Relaxed structures: NiZrF6

In NiZrF6, every Ni atom was replaced by Mn, Co or Zn. Each began in the structure of NiZrF6, and the atoms and the lattice relaxed within its symmetry.

NiZrF6 (Fm-3m), spin-polarized, relaxed in PW91 (GPAW):
{"group": "Fm-3m", "cell": {"a": 8.047}, "sites": [["F", "24e", 0, 0, 0.2501], ["Ni", "4b", 0, 0, 0.5], ["Zr", "4a", 0, 0, 0]]}

NiZrF6 (Fm-3m), spin-polarized, relaxed in r2SCAN+rVV10 (our DFT code):
{"group": "Fm-3m", "cell": {"a": 7.976}, "sites": [["F", "24e", 0, 0, 0.2518], ["Ni", "4b", 0, 0, 0.5], ["Zr", "4a", 0, 0, 0]]}

NiZrF6 (Fm-3m), spin-polarized, relaxed in PBE+U (SIESTA):
{"group": "Fm-3m", "cell": {"a": 8.063}, "sites": [["F", "24e", 0, 0, 0.2506], ["Ni", "4b", 0, 0, 0.5], ["Zr", "4a", 0, 0, 0]]}

MnZrF6 (Fm-3m), spin-polarized, relaxed in PBE (our DFT code):
{"group": "Fm-3m", "cell": {"a": 8.309}, "sites": [["F", "24e", 0, 0, 0.2439], ["Mn", "4b", 0, 0, 0.5], ["Zr", "4a", 0, 0, 0]]}

CoZrF6 (Fm-3m), spin-polarized, relaxed in PBE (our DFT code):
{"group": "Fm-3m", "cell": {"a": 8.131}, "sites": [["Co", "4b", 0, 0, 0.5], ["F", "24e", 0, 0, 0.249], ["Zr", "4a", 0, 0, 0]]}

ZnZrF6 (Fm-3m), relaxed in PBE (our DFT code):
{"group": "Fm-3m", "cell": {"a": 8.151}, "sites": [["F", "24e", 0, 0, 0.2483], ["Zn", "4b", 0, 0, 0.5], ["Zr", "4a", 0, 0, 0]]}

ZnZrF6 (Fm-3m), relaxed in PW91 (GPAW):
{"group": "Fm-3m", "cell": {"a": 8.114}, "sites": [["F", "24e", 0, 0, 0.2482], ["Zn", "4b", 0, 0, 0.5], ["Zr", "4a", 0, 0, 0]]}

ZnZrF6 (Fm-3m), relaxed in r2SCAN+rVV10 (our DFT code):
{"group": "Fm-3m", "cell": {"a": 8.034}, "sites": [["F", "24e", 0, 0, 0.2501], ["Zn", "4b", 0, 0, 0.5], ["Zr", "4a", 0, 0, 0]]}

ZnZrF6 (Fm-3m), relaxed in PBE+U (SIESTA):
{"group": "Fm-3m", "cell": {"a": 8.108}, "sites": [["F", "24e", 0, 0, 0.2493], ["Zn", "4b", 0, 0, 0.5], ["Zr", "4a", 0, 0, 0]]}

ZnZrF6 (Fm-3m), held on the lattice of NiZrF6, relaxed in PBE (our DFT code):
{"group": "Fm-3m", "cell": {"a": 8.077}, "sites": [["F", "24e", 0, 0, 0.2492], ["Zn", "4b", 0, 0, 0.5], ["Zr", "4a", 0, 0, 0]]}
